Trigonal Na2Ba6BiSbO12 from first principles

This crystal was modelled from NaBa3BiO6 (R-3c) by replacing 50% of the Bi by Sb in an ordered pattern.

LDA: plane-wave DFT (VASP), gave the structure
HSE06+D3(BJ): hybrid DFT (VASP), at the LDA geometry
MACE-MPA-0: machine-learned potential, relaxed for itself

Computing times, on virtual CPUs of a shared server
Method | k-points | One run
LDA (VASP) | 3×3×3 | 3.7 min on 2 CPUs
HSE06+D3(BJ) (VASP) | 2×2×2 | 5.6 min on 12 CPUs
MACE-MPA-0 | n/a | under 1 s on 1 CPU
One run is the wall time to compute the 22-atom cell from scratch, at fixed geometry with those k-points, plus any analysis of its bands, orbitals and charges, which differs between methods.

Spin-orbit coupling is left out of the properties listed below, though the crystal holds Bi.

data_Na2Ba6BiSbO12
_symmetry_space_group_name_H-M 'R-3'
_symmetry_Int_Tables_number 148
_cell_length_a 10.228
_cell_length_b 10.228
_cell_length_c 11.934
_cell_angle_alpha 90
_cell_angle_beta 90
_cell_angle_gamma 120
loop_
_atom_site_label
_atom_site_fract_x
_atom_site_fract_y
_atom_site_fract_z
O1 0.1685 0.1506 0.0991
O2 0.1572 0.1761 0.3953
Na1 0 0 0.2485
Ba1 0.0169 0.3304 0.0853
Sb1 0 0 0
Bi1 0 0 0.5

Property | Method and value
Band gap (eV) | LDA gives 2.22, HSE06+D3(BJ) gives 3.78
Formation energy (eV/atom) | LDA gives −2.525, MACE-MPA-0 gives −2.312
Volume per atom (Å³) | LDA gives 16.38, MACE-MPA-0 gives 17.71
Bulk modulus (GPa) | LDA gives 94, MACE-MPA-0 gives 72
Harmonic-mean electron mass (m_e) | LDA gives 0.650
Harmonic-mean hole mass (m_e) | LDA gives 2.21

In LDA the gap is indirect; the valence edge is mainly O p; the conduction edge is mainly O p and Bi s. mBJ in the program VASP has no result, as it failed a test of convergence.

At 0 K, LDA finds no imaginary vibration at the zone centre.